Relaxed structures: Rh3P3I5Cl

In Rh3P3I5Cl, a fraction x of the Rh atoms was replaced by Ir. Every composition used one cell of 12 atoms with 3 of these sites, and the atoms and the lattice relaxed.

IrRh2P3I5Cl (Cm), relaxed in rVV10 (our DFT code):
{"group": "Cm", "cell": {"a": 6.49, "b": 11.247, "c": 8.457, "beta": 90.1}, "sites": [["Cl", "2a", 0.1708, 0.5, 0.1838], ["I", "2a", 0.3325, 0, 0.5947], ["I", "4b", 0.1668, 0.1659, 0.2196], ["I", "4b", 0.3327, 0.334, 0.594], ["Ir", "2a", 0.4978, 0.5, 0.0014], ["P", "2a", 0.3281, 0, 0.8857], ["P", "4b", 0.3349, 0.333, 0.8851], ["Rh", "4b", 0.001, 0.334, 0.0018]]}

IrRh2P3I5Cl (Cm), relaxed in vdW-DF2 (VASP):
{"group": "Cm", "cell": {"a": 6.658, "b": 11.543, "c": 8.796, "beta": 90.02}, "sites": [["Cl", "2a", 0.3309, 0, 0.8235], ["I", "2a", 0.1673, 0.5, 0.3977], ["I", "4b", 0.1666, 0.1661, 0.3981], ["I", "4b", 0.3337, 0.334, 0.7858], ["Ir", "2a", 0.0014, 0, 0.0016], ["P", "2a", 0.1727, 0.5, 0.1137], ["P", "4b", 0.1643, 0.1663, 0.1141], ["Rh", "4b", 0.4992, 0.1661, 0.0004]]}

IrRh2P3I5Cl (Cm), relaxed in HSE06+D3(BJ) (VASP):
{"group": "Cm", "cell": {"a": 6.321, "b": 10.943, "c": 8.174, "beta": 90.04}, "sites": [["Cl", "2a", 0.3303, 0, 0.8177], ["I", "2a", 0.1666, 0.5, 0.4055], ["I", "4b", 0.1671, 0.1666, 0.4058], ["I", "4b", 0.3331, 0.3338, 0.7828], ["Ir", "2a", 0.0038, 0, 0.9952], ["P", "2a", 0.1713, 0.5, 0.1154], ["P", "4b", 0.1654, 0.1681, 0.1159], ["Rh", "4b", 0.4984, 0.1651, 0.9952]]}

IrRh2P3I5Cl (Cm), relaxed in LDA (SIESTA):
{"group": "Cm", "cell": {"a": 6.306, "b": 10.921, "c": 8.268, "beta": 90.07}, "sites": [["Cl", "2a", 0.3309, 0, 0.8208], ["I", "2a", 0.1669, 0.5, 0.4076], ["I", "4b", 0.1668, 0.1662, 0.4084], ["I", "4b", 0.3328, 0.3336, 0.7786], ["Ir", "2a", 0.0033, 0, 0.9972], ["P", "2a", 0.1719, 0.5, 0.1131], ["P", "4b", 0.1652, 0.1677, 0.1138], ["Rh", "4b", 0.4988, 0.1655, 0.9964]]}

Ir2RhP3I5Cl (Cm), relaxed in rVV10 (our DFT code):
{"group": "Cm", "cell": {"a": 6.497, "b": 11.246, "c": 8.455, "beta": 90.13}, "sites": [["Cl", "2a", 0.0045, 0, 0.1835], ["I", "2a", 0.331, 0, 0.5936], ["I", "4b", 0.0003, 0.3324, 0.22], ["I", "4b", 0.3329, 0.3334, 0.5946], ["Ir", "4b", 0.1661, 0.1657, 0.0012], ["P", "2a", 0.3331, 0, 0.8851], ["P", "4b", 0.3325, 0.331, 0.8859], ["Rh", "2a", 0.1679, 0.5, 0.0013]]}

Ir2RhP3I5Cl (Cm), relaxed in HSE06+D3(BJ) (VASP):
{"group": "Cm", "cell": {"a": 6.328, "b": 10.964, "c": 8.173, "beta": 90.06}, "sites": [["Cl", "2a", 0.0037, 0, 0.182], ["I", "2a", 0.3328, 0, 0.5936], ["I", "4b", 0.0001, 0.3327, 0.2177], ["I", "4b", 0.333, 0.3335, 0.5941], ["Ir", "4b", 0.1651, 0.1649, 0.0045], ["P", "2a", 0.3352, 0, 0.8843], ["P", "4b", 0.3314, 0.3314, 0.8849], ["Rh", "2a", 0.1693, 0.5, 0.0043]]}

Ir2RhP3I5Cl (Cm), relaxed in LDA (SIESTA):
{"group": "Cm", "cell": {"a": 6.304, "b": 10.923, "c": 8.276, "beta": 90.09}, "sites": [["Cl", "2a", 0.3303, 0, 0.821], ["I", "2a", 0.0015, 0, 0.4089], ["I", "4b", 0, 0.3334, 0.4078], ["I", "4b", 0.3326, 0.3329, 0.7779], ["Ir", "4b", 0.1679, 0.1653, 0.9975], ["P", "2a", 0.4988, 0.5, 0.114], ["P", "4b", 0.0016, 0.331, 0.1131], ["Rh", "2a", 0.1649, 0.5, 0.997]]}

Ir3P3I5Cl (P31m), relaxed in rVV10 (our DFT code):
{"group": "P31m", "cell": {"a": 6.499, "c": 8.444}, "sites": [["Cl", "1a", 0, 0, 0.8169], ["I", "2b", "1/3", "2/3", 0.7796], ["I", "3c", 0, 0.6674, 0.406], ["Ir", "3c", 0, 0.3319, 0.9991], ["P", "3c", 0, 0.6641, 0.114]]}

Ir3P3I5Cl (P31m), relaxed in vdW-DF2 (VASP):
{"group": "P31m", "cell": {"a": 6.649, "c": 8.81}, "sites": [["Cl", "1a", 0, 0, 0.8235], ["I", "2b", "1/3", "2/3", 0.7848], ["I", "3c", 0, 0.667, 0.3977], ["Ir", "3c", 0, 0.3325, 0.0022], ["P", "3c", 0, 0.6642, 0.1135]]}

Ir3P3I5Cl (P31m), relaxed in HSE06+D3(BJ) (VASP):
{"group": "P31m", "cell": {"a": 6.343, "c": 8.158}, "sites": [["Cl", "1a", 0, 0, 0.8184], ["I", "2b", "1/3", "2/3", 0.7822], ["I", "3c", 0, 0.667, 0.4067], ["Ir", "3c", 0, 0.3303, 0.9956], ["P", "3c", 0, 0.6634, 0.1146]]}

Ir3P3I5Cl (P31m), relaxed in LDA (SIESTA):
{"group": "P31m", "cell": {"a": 6.308, "c": 8.27}, "sites": [["Cl", "1a", 0, 0, 0.8209], ["I", "2b", "1/3", "2/3", 0.777], ["I", "3c", 0, 0.6674, 0.4084], ["Ir", "3c", 0, 0.3311, 0.9978], ["P", "3c", 0, 0.6634, 0.1132]]}
